Relaxed structures: Ga4TeSe2S

Biaxial strain was applied to Ga4TeSe2S in the (0001) plane. Positive strain is tensile. Indices refer to the conventional cell of the ordered crystal (R3m). The atoms and the rest of the lattice relaxed, so that the only stress is the imposed one.

Ga4TeSe2S (R3m), +1.5% biaxial strain in the (0001) plane, relaxed in PBE+D3(BJ) (VASP):
{"group": "R3m", "cell": {"a": 3.871, "c": 46.971}, "sites": [["Ga", "3a", 0, 0, 0.0279], ["Ga", "3a", 0, 0, 0.4743], ["Ga", "3a", 0, 0, 0.5265], ["Ga", "3a", 0, 0, 0.976], ["S", "3a", 0, 0, 0.8802], ["Se", "3a", 0, 0, 0.3854], ["Se", "3a", 0, 0, 0.7836], ["Te", "3a", 0, 0, 0.2801]]}

Ga4TeSe2S (R3m), +3% biaxial strain in the (0001) plane, relaxed in PBE+D3(BJ) (VASP):
{"group": "R3m", "cell": {"a": 3.928, "c": 46.48}, "sites": [["Ga", "3a", 0, 0, 0.0243], ["Ga", "3a", 0, 0, 0.4732], ["Ga", "3a", 0, 0, 0.526], ["Ga", "3a", 0, 0, 0.9718], ["S", "3a", 0, 0, 0.1199], ["Se", "3a", 0, 0, 0.2163], ["Se", "3a", 0, 0, 0.6146], ["Te", "3a", 0, 0, 0.7198]]}

Ga4TeSe2S (R3m), +4.5% biaxial strain in the (0001) plane, relaxed in PBE+D3(BJ) (VASP):
{"group": "R3m", "cell": {"a": 3.986, "c": 45.967}, "sites": [["Ga", "3a", 0, 0, 0.0246], ["Ga", "3a", 0, 0, 0.4728], ["Ga", "3a", 0, 0, 0.5264], ["Ga", "3a", 0, 0, 0.9714], ["S", "3a", 0, 0, 0.12], ["Se", "3a", 0, 0, 0.2163], ["Se", "3a", 0, 0, 0.6146], ["Te", "3a", 0, 0, 0.7198]]}

Ga4TeSe2S (R3m), +4.5% biaxial strain in the (0001) plane, other dimensions held, relaxed in PBE+D3(BJ) (VASP):
{"group": "R3m", "cell": {"a": 3.986, "c": 47.49}, "sites": [["Ga", "3a", 0, 0, 0.024], ["Ga", "3a", 0, 0, 0.4735], ["Ga", "3a", 0, 0, 0.5256], ["Ga", "3a", 0, 0, 0.9723], ["S", "3a", 0, 0, 0.1211], ["Se", "3a", 0, 0, 0.215], ["Se", "3a", 0, 0, 0.616], ["Te", "3a", 0, 0, 0.7185]]}
